Trigonal K2H6GeO6 from first principles

K2H6GeO6 was modelled from K2H6PbO6 (R-3) by replacing Pb by Ge.

How was it computed?
Structure relaxed by r2SCAN in our DFT code. Also run on that structure: the hybrid HSE06 (our DFT code). Relaxed separately: PBEsol (our DFT code).

Computing times, on virtual CPUs of a shared AMD EPYC server
Method | k-points | One run
r2SCAN (our DFT code) | 5×5×5 | 28 s on 1 CPU
PBEsol (our DFT code) | 5×5×5 | 18 s on 1 CPU
mBJ (VASP) | 5×5×5 | not given
TASK (VASP) | 5×5×5 | not given
HSE06 (our DFT code) | 3×3×3 | 25 s on 1 CPU
Hartree-Fock (our DFT code) | 3×3×3 | 39 s on 1 CPU
RPA@r2SCAN (VASP) | n/a | not given
HSE06+BSE (VASP) | 5×5×5 | not given
One run is the wall time to compute the 15-atom cell from scratch, at fixed geometry with those k-points, plus any analysis of its bands, orbitals and charges, which differs between methods. The time of a method with +BSE in its name includes its semilocal bands and screening, but not the run whose gap it borrows. The RPA's time for a cell covers about twenty starts of its program, on the primitive cell and several k-meshes, which count as one run.

Where are the atoms?
{"space_group": "R-3 (No. 148, hexagonal axes)", "abc_angstrom": [6.39, 6.39, 12.339], "angles": [90, 90, 120], "sites": [["H", "18f", 0.2223, 0.3107, 0.1316], ["O", "18f", 0.0819, 0.2762, 0.0879], ["K", "6c", 0, 0, 0.2889], ["Ge", "3a", 0, 0, 0]]}

Ge has 6 O at 1.91 Å.

What does the calculation predict?
Property | Method and value
Band gap (eV) | r2SCAN gives 5.05, HSE06 gives 6.26, PBEsol gives 4.26
Formation energy (eV/atom) | r2SCAN gives −1.442, PBEsol gives −1.425
Volume per atom (Å³) | r2SCAN gives 9.70, PBEsol gives 9.45
Mean static permittivity | r2SCAN gives 6.2, PBEsol gives 6.9
Bulk modulus (GPa) | PBEsol gives 42
Harmonic-mean electron mass (m_e) | r2SCAN gives 0.433, PBEsol gives 0.423

In r2SCAN the gap is nearly direct; the valence edge is mainly O p. Hartree-Fock typically makes a semiconductor's gap 5.9 eV too wide. Hartree-Fock in our DFT code disagrees on the band gap, giving 15.17 eV. mBJ in the program VASP disagrees on the harmonic-mean electron mass, giving 0.580 m_e. Excitons were added by the Bethe-Salpeter equation (HSE06+BSE, in VASP), on r2SCAN bands moved rigidly to the gap of HSE06. In tests, such excitons' binding energies lay 10 to 90% above those of published calculations. The ions are held still. In a polar crystal their screening weakens the real binding, at times severalfold if it is well under 1 eV. The equation's k-mesh and limited bands can put its refractive index 5% off, or 10% near the absorption edge. HSE06's gap is often 1 to 3 eV too narrow in a wide-gap crystal, and about 1 eV in a thin film, which puts the excitons too low by as much, and an index up to 15% too high. In HSE06+BSE, the lowest direct exciton's binding energy is 1.08 eV, the lowest bright exciton's energy is 5.32 eV and the mean refractive index at 589 nm is 1.67. The binding energy counts from the smallest direct gap, and that exciton is dark or weak.

What is known of its stability?
At 0 K, r2SCAN finds no imaginary vibration at the zone centre. The RPA's numerical error is about 5 meV per atom in a crystal with a clear gap and 15 in one without, or at times three times that, so it doesn't resolve smaller differences. In RPA@r2SCAN (VASP), at the r2SCAN geometry, this crystal's formation energy from the elements is −1.443 eV/atom.